Pb2LaBiO6 (C2/m)

This crystal was built from Ba2LaBiO6 (C2/m) by replacing Ba by Pb.

The geometry is from r2SCAN (VASP, 520 eV cutoff) under symmetry constraints. Single-point runs followed with G0W0@r2SCAN (VASP). Values from PBEsol (VASP) follow a separate relaxation.

Computing times, on virtual CPUs of a shared Intel Xeon server
Method | k-points | One run
r2SCAN (VASP) | 5×5×5 | 2.5 min on 8 CPUs
PBEsol (VASP) | 5×5×5 | 4.7 min on 2 CPUs
mBJ (VASP) | 5×5×5 | 24 min on 2 CPUs
r2SCANh (VASP) | 3×3×3 | 10 min on 8 CPUs
HSE06 (VASP) | 3×3×3 | 12 min on 8 CPUs
G0W0@r2SCAN (VASP) | 2×2×2 | 9.1 min on 12 CPUs
evGW0@r2SCAN (VASP) | 2×2×2 | 20 min on 16 CPUs
G0W0+BSE (VASP) | 5×5×5 | 45 min on 16 CPUs
One run is the wall time to compute the 10-atom cell from scratch, at fixed geometry with those k-points, plus any analysis of its bands, orbitals and charges, which differs between methods. The time of a method with +BSE in its name includes its semilocal bands and screening, but not the run whose gap it borrows.

A machine-learned potential finds that this structure, once disturbed, distorts and gains at least 18 meV per atom. The G0W0@r2SCAN gap is rough, as its basis and k-mesh aren't fully converged. Spin-orbit coupling is left out of the properties listed below, though the crystal holds Bi and Pb.

Property | Method and value
Band gap (eV) | r2SCAN gives 1.89, G0W0@r2SCAN gives 2.80, PBEsol gives 1.37
Formation energy (eV/atom) | r2SCAN gives −1.786, PBEsol gives −1.671
Volume per atom (Å³) | r2SCAN gives 16.49, PBEsol gives 16.21
Bulk modulus (GPa) | r2SCAN gives 85, PBEsol gives 87
Harmonic-mean electron mass (m_e) | r2SCAN gives 0.504, PBEsol gives 0.481

In r2SCAN the gap is indirect; the valence edge is mainly O p; the conduction edge is mainly O p and Bi s. The self-consistent evGW0@r2SCAN in the program VASP gives a band gap of 2.87 eV. Excitons were added by the Bethe-Salpeter equation (G0W0+BSE, in VASP), on r2SCAN bands moved rigidly to the gap of G0W0@r2SCAN. The equation's k-mesh and limited bands can put its refractive index 5% off, or 10% near the absorption edge. Too narrow a borrowed gap puts the excitons too low by as much, and an index too high. In G0W0+BSE, the mean refractive index at 589 nm is 2.54.

At 0 K, SOGGA in the program VASP finds it unstable, with imaginary vibration at the zone centre (down to 35i cm⁻¹).

data_Pb2LaBiO6
_symmetry_space_group_name_H-M 'C2/m'
_symmetry_Int_Tables_number 12
_cell_length_a 10.299
_cell_length_b 6.04
_cell_length_c 6.38
_cell_angle_alpha 90
_cell_angle_beta 123.79
_cell_angle_gamma 90
loop_
_atom_site_label
_atom_site_fract_x
_atom_site_fract_y
_atom_site_fract_z
O1 0.2717 0 0.1869
O2 0.0707 0.2572 0.3379
Pb1 0.2406 0 0.6904
La1 0 0 0
Bi1 0 0.5 0.5